Computed properties of Cd5Sn3Se8 (R-3m)

The starting structure is that of CdSe (Fm-3m), with 3/8 of the Cd replaced by Sn in one ordered arrangement.

How was it computed?
r2SCAN: meta-GGA DFT, gave the structure
PBEsol: plane-wave DFT, relaxed for itself
PET-OMat-S: machine-learned potential, relaxed for itself

Computing times, on virtual CPUs of a shared AMD EPYC server
Method | k-points | One run
r2SCAN | 5×5×5 | 1.8 min on 2 CPUs
PBEsol | 5×5×5 | 2.1 min on 1 CPU
r2SCAN+SOC | 5×5×5 | 3.5 min on 6 CPUs
HSE06 | 5×5×5 | 55 s on 16 CPUs
PET-OMat-S | n/a | under 1 s on 1 CPU
One run is the wall time to compute the 16-atom cell from scratch, at fixed geometry with those k-points, plus any analysis of its bands, orbitals and charges, which differs between methods.

The density of states is a broadened average over interpolated bands, and can be 20% or more from the value at the Fermi level itself.

Where are the atoms?
The crystal is trigonal (R-3m). Its primitive cell in extended XYZ format, in Å:
16
Lattice="4.1181 -2.3776 6.6915 0 4.7552 6.6915 -4.1181 -2.3776 6.6915" pbc="T T T"
Se 0 -2.43 11.636
Se 0 0 4.919
Se -2.105 1.215 11.636
Se 2.105 1.215 11.636
Se -2.105 -1.215 8.438
Se 2.105 -1.215 8.438
Se 0 0 15.156
Se 0 2.43 8.438
Cd 0 2.378 3.346
Cd 0 0 10.037
Cd 2.059 -1.189 3.346
Cd -2.059 -1.189 3.346
Cd 0 0 0
Sn 2.059 1.189 6.691
Sn -2.059 1.189 6.691
Sn 0 -2.378 6.691

What does the calculation predict?
Formation energy (eV/atom): r2SCAN gives −0.558, PBEsol gives −0.465, PET-OMat-S gives −0.461
Volume per atom (Å³): r2SCAN gives 24.57, PBEsol gives 23.77, PET-OMat-S gives 25.31
Bulk modulus (GPa): PBEsol gives 65
Density of states within 0.4 eV of E_F (states/eV per atom): r2SCAN gives 0.14, PBEsol gives 0.15

It has no band gap in r2SCAN, and the states at the Fermi level are mainly Se p and Sn s. It has none in HSE06 either.

What is known of its stability?
At 0 K, r2SCAN finds no imaginary vibration at the zone centre, though PET-OMat-S finds it unstable, with imaginary vibration at the zone centre (down to 26i cm⁻¹).